Hf3S2SeTe3 (R3)

The starting structure is that of HfSTe (P3m1), with 1/3 of the S replaced by Se in one ordered arrangement.

Structure relaxed by r2SCAN+D3(BJ) in our DFT code. Also run on that structure: the hybrid HSE06+D3(BJ) (VASP) and the hybrid HSEsol (our DFT code). Relaxed separately: rVV10 (our DFT code).

Computing times, on virtual CPUs of a shared AMD EPYC server
Method | k-points | One run
r2SCAN+D3(BJ) (our DFT code) | 6×6×6 | 2.2 min on 1 CPU
r2SCAN+D3(BJ) (GPAW) | 6×6×6 | not given
rVV10 (our DFT code) | 6×6×6 | 92 s on 1 CPU
r2SCAN (our DFT code) | 6×6×6 | 91 s on 1 CPU
mBEEF (VASP) | 6×6×6 | not given
HSE06+D3(BJ) (VASP) | 3×3×3 | not given
HSEsol (our DFT code) | 6×6×6 | 97 s on 12 CPUs
One run is the wall time to compute the 9-atom cell from scratch, at fixed geometry with those k-points, plus any analysis of its bands, orbitals and charges, which differs between methods.

Spin-orbit coupling is left out of the properties listed below, though the crystal holds Te. The formation energy's elemental references include the S8 molecule. HSEsol is HSE06's screened hybrid on PBEsol in place of PBE. The density of states is a broadened average over interpolated bands, and can be 20% or more from the value at the Fermi level itself.

Band gap (eV): r2SCAN+D3(BJ) gives 0.07, HSE06+D3(BJ) gives 0.32, rVV10 gives 0.00, HSEsol gives 0.26
Formation energy (eV/atom): r2SCAN+D3(BJ) gives −1.367, rVV10 gives −1.146
Volume per atom (Å³): r2SCAN+D3(BJ) gives 27.08, rVV10 gives 27.56
Bulk modulus (GPa): rVV10 gives 32
Density of states at E_F (states/eV per atom): rVV10 gives 0.18
Shear modulus (GPa): rVV10 gives 20
Highest phonon at Γ (cm⁻¹): rVV10 gives 265

At 0 K, rVV10 finds no imaginary vibration at the zone centre.

The crystal is trigonal (R3). Its primitive cell in fractional coordinates:
a, b, c = 7.482, 7.482, 7.482 Å; α, β, γ = 52.46°, 52.46°, 52.46°
S 0.7423 0.7423 0.7423
S 0.0756 0.0756 0.0756
Se 0.4176 0.4176 0.4176
Te 0.5769 0.9158 0.2454
Te 0.2454 0.5769 0.9158
Te 0.9158 0.2454 0.5769
Hf 0.3423 0.0038 0.6803
Hf 0.0038 0.6803 0.3423
Hf 0.6803 0.3423 0.0038